Relaxed structures: SrO2

Hydrostatic pressure was applied to SrO2. The atoms and the lattice relaxed at each pressure.

SrO2 (Pnma), relaxed in rMS-RPBEl (VASP):
{"group": "Pnma", "cell": {"a": 8.564, "b": 4.962, "c": 5.18}, "sites": [["O", "4c", 0.1297, 0.25, 0.8441], ["O", "4c", 0.134, 0.25, 0.141], ["Sr", "4c", 0.1552, 0.75, 0.9941]]}

SrO2 (Pnma), at 10 GPa, relaxed in PBEsol (VASP):
{"group": "Pnma", "cell": {"a": 7.85, "b": 4.837, "c": 3.969}, "sites": [["O", "4c", 0.065, 0.25, 0.6439], ["O", "4c", 0.1953, 0.25, 0.9059], ["Sr", "4c", 0.1263, 0.75, 0.8616]]}

SrO2 (Pnma), at 10 GPa, relaxed in r2SCAN (VASP):
{"group": "Pnma", "cell": {"a": 7.902, "b": 4.873, "c": 3.998}, "sites": [["O", "4c", 0.0668, 0.25, 0.641], ["O", "4c", 0.1927, 0.25, 0.9112], ["Sr", "4c", 0.126, 0.75, 0.8633]]}

SrO2 (Pnma), at 10 GPa, relaxed in rMS-RPBEl (VASP):
{"group": "Pnma", "cell": {"a": 8.02, "b": 4.92, "c": 4.07}, "sites": [["O", "4c", 0.0644, 0.25, 0.6485], ["O", "4c", 0.1924, 0.25, 0.9162], ["Sr", "4c", 0.1289, 0.75, 0.8675]]}

SrO2 (Pnma), at 10 GPa, relaxed in PBEsol+D3 (SIESTA):
{"group": "Pnma", "cell": {"a": 7.821, "b": 4.822, "c": 3.955}, "sites": [["O", "4c", 0.0663, 0.25, 0.6396], ["O", "4c", 0.1958, 0.25, 0.9065], ["Sr", "4c", 0.1266, 0.75, 0.8667]]}
